Relaxed structures: MgIrNiGa

The amount of Ca in MgIrNiGa was varied, by putting it in place of one Mg atom in cells of 32 and 16 atoms. In each cell the atoms and the lattice relaxed.

Ca substituting for Mg in MgIrNiGa (F-43m), 12.5% Ca, relaxed in r2SCAN:
{"group": "F-43m", "cell": {"a": 12.056}, "sites": [["Ca", "4a", 0, 0, 0], ["Ga", "4c", 0.25, 0.25, 0.25], ["Ga", "4d", 0.25, 0.25, 0.75], ["Ga", "24f", 0, 0, 0.251], ["Ir", "16e", 0.1249, 0.1249, 0.3751], ["Ir", "16e", 0.1293, 0.1293, 0.8707], ["Mg", "4b", 0, 0, 0.5], ["Mg", "24g", 0.0009, 0.25, 0.25], ["Ni", "16e", 0.1247, 0.1247, 0.6247], ["Ni", "16e", 0.1294, 0.1294, 0.1294]]}

Ca substituting for Mg in MgIrNiGa (F-43m), 12.5% Ca, relaxed in PBEsol:
{"group": "F-43m", "cell": {"a": 12.024}, "sites": [["Ca", "4a", 0, 0, 0], ["Ga", "4c", 0.25, 0.25, 0.25], ["Ga", "4d", 0.25, 0.25, 0.75], ["Ga", "24f", 0, 0, 0.2506], ["Ir", "16e", 0.1249, 0.1249, 0.3751], ["Ir", "16e", 0.129, 0.129, 0.871], ["Mg", "4b", 0, 0, 0.5], ["Mg", "24g", 0.0009, 0.25, 0.25], ["Ni", "16e", 0.1247, 0.1247, 0.6247], ["Ni", "16e", 0.1292, 0.1292, 0.1292]]}

Ca substituting for Mg in MgIrNiGa (F-43m), 12.5% Ca, relaxed in HSE06:
{"group": "F-43m", "cell": {"a": 12.058}, "sites": [["Ca", "4a", 0, 0, 0], ["Ga", "4c", 0.25, 0.25, 0.25], ["Ga", "4d", 0.25, 0.25, 0.75], ["Ga", "24f", 0, 0, 0.2511], ["Ir", "16e", 0.1249, 0.1249, 0.3751], ["Ir", "16e", 0.1293, 0.1293, 0.8707], ["Mg", "4b", 0, 0, 0.5], ["Mg", "24g", 0.001, 0.25, 0.25], ["Ni", "16e", 0.1248, 0.1248, 0.6248], ["Ni", "16e", 0.1292, 0.1292, 0.1292]]}

Ca substituting for Mg in MgIrNiGa (F-43m), 25% Ca, relaxed in r2SCAN:
{"group": "P-43m", "cell": {"a": 6.068}, "sites": [["Ca", "1a", 0, 0, 0], ["Ga", "1b", 0.5, 0.5, 0.5], ["Ga", "3d", 0, 0, 0.5], ["Ir", "4e", 0.2585, 0.2585, 0.2585], ["Mg", "3c", 0, 0.5, 0.5], ["Ni", "4e", 0.2583, 0.2583, 0.7417]]}

Ca substituting for Mg in MgIrNiGa (F-43m), 25% Ca, relaxed in PBEsol:
{"group": "P-43m", "cell": {"a": 6.048}, "sites": [["Ca", "1a", 0, 0, 0], ["Ga", "1b", 0.5, 0.5, 0.5], ["Ga", "3d", 0, 0, 0.5], ["Ir", "4e", 0.2579, 0.2579, 0.2579], ["Mg", "3c", 0, 0.5, 0.5], ["Ni", "4e", 0.2579, 0.2579, 0.7421]]}

Ca substituting for Mg in MgIrNiGa (F-43m), 25% Ca, relaxed in HSE06:
{"group": "P-43m", "cell": {"a": 6.069}, "sites": [["Ca", "1a", 0, 0, 0], ["Ga", "1b", 0.5, 0.5, 0.5], ["Ga", "3d", 0, 0, 0.5], ["Ir", "4e", 0.2585, 0.2585, 0.2585], ["Mg", "3c", 0, 0.5, 0.5], ["Ni", "4e", 0.2581, 0.2581, 0.7419]]}
